Relaxed structures: AgPb3

In AgPb3, every Pb atom was replaced by Li, Mg or Si. Each began in the structure of AgPb3, and the atoms and the lattice relaxed within its symmetry.

AgPb3 (P63/mmc), unstable to distortion according to a learned potential, relaxed in PBEsol (VASP):
{"group": "P6_3/mmc", "cell": {"a": 6.755, "c": 5.381}, "sites": [["Ag", "2d", "1/3", "2/3", 0.75], ["Pb", "6h", 0.1717, 0.3433, 0.25]]}

AgMg3 (P63/mmc), relaxed in PBEsol (VASP):
{"group": "P6_3/mmc", "cell": {"a": 6.081, "c": 4.87}, "sites": [["Ag", "2d", "1/3", "2/3", 0.75], ["Mg", "6h", 0.171, 0.3421, 0.25]]}

AgMg3 (P63/mmc), held on the lattice of AgPb3, relaxed in PBEsol (VASP):
{"group": "P6_3/mmc", "cell": {"a": 6.755, "c": 5.381}, "sites": [["Ag", "2d", "1/3", "2/3", 0.75], ["Mg", "6h", 0.1734, 0.3467, 0.25]]}
